Pb2Mg6Se4Te3S (Fmm2)

Pb2Mg6Se4Te3S was derived from PbCd3Se2Te2 (Pmm2; itself made from Cd2SeTe by substitution) by replacing 25% of the Te by S in an ordered pattern, then replacing Cd by Mg.

How was it computed?
HSE06: hybrid DFT (VASP), gave the structure
r2SCAN: meta-GGA DFT (VASP), relaxed for itself
PET-OMat-S: machine-learned potential, relaxed for itself

Computing times, on virtual CPUs of a shared AMD EPYC server
Method | k-points | One run
HSE06 (VASP) | 2×2×2 | 6.8 min on 6 CPUs
r2SCAN (VASP) | 4×4×4 | 5.1 min on 6 CPUs
PET-OMat-S | n/a | under 1 s on 1 CPU
One run is the wall time to compute the 16-atom cell from scratch, at fixed geometry with those k-points, plus any analysis of its bands, orbitals and charges, which differs between methods. Semilocal runs correct the energies, forces and stresses of HSE06 (VASP) for a coarse k-mesh, and a single run's time leaves them out.

A machine-learned potential finds that this structure, once disturbed, distorts and gains at least 7 meV per atom. Spin-orbit coupling is left out of the properties listed below, though the crystal holds Pb and Te. The formation energy's elemental references include the S8 molecule. The HSE06 k-mesh is coarse, which can put its gap about 0.1 eV off.

Where are the atoms?
{"space_group": "Fmm2 (No. 42)", "abc_angstrom": [8.754, 8.878, 25.779], "angles": [90, 90, 90], "sites": [["Se", "8b", 0.25, 0.25, 0.0012], ["Se", "8b", 0.25, 0.25, 0.2392], ["Mg", "8c", 0, 0.2667, 0.4473], ["Mg", "8d", 0.2517, 0, 0.0546], ["Mg", "8c", 0, 0.2478, 0.1843], ["S", "4a", 0, 0, 0.9002], ["Te", "4a", 0, 0, 0.3816], ["Te", "4a", 0, 0, 0.6208], ["Te", "4a", 0, 0, 0.1195], ["Pb", "8d", 0.2844, 0, 0.3125]]}

What does the calculation predict?
Property | Method and value
Band gap (eV) | HSE06 gives 1.88, r2SCAN gives 1.55
Formation energy (eV/atom) | HSE06 gives −1.006, r2SCAN gives −1.054, PET-OMat-S gives −0.890
Volume per atom (Å³) | HSE06 gives 31.30, r2SCAN gives 31.24, PET-OMat-S gives 32.10
Harmonic-mean electron mass (m_e) | r2SCAN gives 0.387

In HSE06 the gap is indirect.

What is known of its stability?
At 0 K, PET-OMat-S finds it unstable against strain.